Relaxed structures: IrMoO5

Biaxial strain was applied to IrMoO5 in the (001) plane. Positive strain is tensile. Indices refer to the conventional cell of the ordered crystal (Amm2). The atoms and the rest of the lattice relaxed, so that the only stress is the imposed one.

IrMoO5 (Amm2), -0.8% biaxial strain in the (001) plane, relaxed in r2SCAN (VASP):
{"group": "Amm2", "cell": {"a": 3.733, "b": 3.89, "c": 12.426}, "sites": [["Ir", "2a", 0, 0, 0.8482], ["Mo", "2a", 0, 0, 0.1474], ["O", "2a", 0, 0, 0.0049], ["O", "2a", 0, 0, 0.3143], ["O", "2a", 0, 0, 0.6827], ["O", "2b", 0.5, 0, 0.1539], ["O", "2b", 0.5, 0, 0.8486]]}

IrMoO5 (Amm2), -0.8% biaxial strain in the (001) plane, relaxed in PBE (SIESTA):
{"group": "Amm2", "cell": {"a": 3.748, "b": 3.909, "c": 12.528}, "sites": [["Ir", "2a", 0, 0, 0.8486], ["Mo", "2a", 0, 0, 0.1472], ["O", "2a", 0, 0, 0.0038], ["O", "2a", 0, 0, 0.3143], ["O", "2a", 0, 0, 0.6842], ["O", "2b", 0.5, 0, 0.1527], ["O", "2b", 0.5, 0, 0.8492]]}

IrMoO5 (Amm2), -1.6% biaxial strain in the (001) plane, relaxed in r2SCAN (VASP):
{"group": "Amm2", "cell": {"a": 3.703, "b": 3.859, "c": 12.472}, "sites": [["Ir", "2a", 0, 0, 0.8483], ["Mo", "2a", 0, 0, 0.1467], ["O", "2a", 0, 0, 0.0047], ["O", "2a", 0, 0, 0.314], ["O", "2a", 0, 0, 0.6835], ["O", "2b", 0.5, 0, 0.1539], ["O", "2b", 0.5, 0, 0.8489]]}

IrMoO5 (Amm2), -1.6% biaxial strain in the (001) plane, relaxed in PBE (SIESTA):
{"group": "Amm2", "cell": {"a": 3.718, "b": 3.877, "c": 12.573}, "sites": [["Ir", "2a", 0, 0, 0.8488], ["Mo", "2a", 0, 0, 0.1465], ["O", "2a", 0, 0, 0.0035], ["O", "2a", 0, 0, 0.3141], ["O", "2a", 0, 0, 0.685], ["O", "2b", 0.5, 0, 0.1526], ["O", "2b", 0.5, 0, 0.8495]]}

IrMoO5 (Amm2), -2.4% biaxial strain in the (001) plane, relaxed in PBE (SIESTA):
{"group": "Amm2", "cell": {"a": 3.687, "b": 3.846, "c": 12.622}, "sites": [["Ir", "2a", 0, 0, 0.8489], ["Mo", "2a", 0, 0, 0.1456], ["O", "2a", 0, 0, 0.0032], ["O", "2a", 0, 0, 0.3139], ["O", "2a", 0, 0, 0.6859], ["O", "2b", 0.5, 0, 0.1525], ["O", "2b", 0.5, 0, 0.85]]}

IrMoO5 (Amm2), -2.4% biaxial strain in the (001) plane, other dimensions held, relaxed in r2SCAN (VASP):
{"group": "Amm2", "cell": {"a": 3.673, "b": 3.827, "c": 12.379}, "sites": [["Ir", "2a", 0, 0, 0.8485], ["Mo", "2a", 0, 0, 0.1467], ["O", "2a", 0, 0, 0.0043], ["O", "2a", 0, 0, 0.3148], ["O", "2a", 0, 0, 0.6827], ["O", "2b", 0.5, 0, 0.1548], ["O", "2b", 0.5, 0, 0.8483]]}

IrMoO5 (Amm2), -2.4% biaxial strain in the (001) plane, other dimensions held, relaxed in PBEsol (VASP):
{"group": "Amm2", "cell": {"a": 3.664, "b": 3.811, "c": 12.338}, "sites": [["Ir", "2a", 0, 0, 0.8489], ["Mo", "2a", 0, 0, 0.147], ["O", "2a", 0, 0, 0.0037], ["O", "2a", 0, 0, 0.315], ["O", "2a", 0, 0, 0.6834], ["O", "2b", 0.5, 0, 0.1541], ["O", "2b", 0.5, 0, 0.8479]]}

IrMoO5 (Amm2), -2.4% biaxial strain in the (001) plane, other dimensions held, relaxed in PBE (SIESTA):
{"group": "Amm2", "cell": {"a": 3.687, "b": 3.846, "c": 12.486}, "sites": [["Ir", "2a", 0, 0, 0.8489], ["Mo", "2a", 0, 0, 0.1465], ["O", "2a", 0, 0, 0.0032], ["O", "2a", 0, 0, 0.3149], ["O", "2a", 0, 0, 0.6844], ["O", "2b", 0.5, 0, 0.1534], ["O", "2b", 0.5, 0, 0.8487]]}
